ScAlSe3 (C2/m)

ScAlSe3 was modelled from GaAlO3 (C2/m; itself made from Ga2O3 by substitution) by replacing Ga by Sc, then replacing O by Se.

Method
Structure relaxed by LDA in the program VASP. Also run on that structure: rSCAN (VASP). Relaxed separately: the machine-learned potential MACE-MPA-0+D3(BJ).

Computing times, on virtual CPUs of a shared server
Method | k-points | One run
LDA (VASP) | 7×3×7 | 4.7 min on 1 CPU
rSCAN (VASP) | 7×3×7 | 7.1 min on 2 CPUs
MACE-MPA-0+D3(BJ) | n/a | under 1 s on 1 CPU
One run is the wall time to compute the 10-atom cell from scratch, at fixed geometry with those k-points, plus any analysis of its bands, orbitals and charges, which differs between methods.

Structure
The crystal is monoclinic (C2/m). Its primitive cell in POSCAR format:
ScAlSe3
1.0
3.7436 0 0
0 -2.2392 -8.4496
-1.8718 6.7733 0.12
Se Al Sc
6 2 2
Direct
0.4864 0.1896 0.9728
0.5136 0.8104 0.0272
0.1429 0.5208 0.2858
0.8571 0.4792 0.7142
0.7962 0.8518 0.5923
0.2038 0.1482 0.4077
0.666 0.3461 0.3319
0.334 0.6539 0.6681
0.1439 0.8278 0.2877
0.8561 0.1722 0.7123

Sc has 6 Se at 2.55 to 2.75 Å; Al has 6 Se at 2.44 to 2.69 Å.

Properties
Band gap (eV): LDA gives 0.77, rSCAN gives 1.16
Formation energy (eV/atom): LDA gives −1.237, MACE-MPA-0+D3(BJ) gives −1.268
Volume per atom (Å³): LDA gives 21.32, MACE-MPA-0+D3(BJ) gives 21.67
Bulk modulus (GPa): MACE-MPA-0+D3(BJ) gives 62
Harmonic-mean electron mass (m_e): LDA gives 0.455

In LDA the gap is nearly direct; the valence edge is mainly Se p; the conduction edge is mainly Sc d.

Stability
At 0 K, MACE-MPA-0+D3(BJ) finds no imaginary vibration in a supercell of 20 atoms.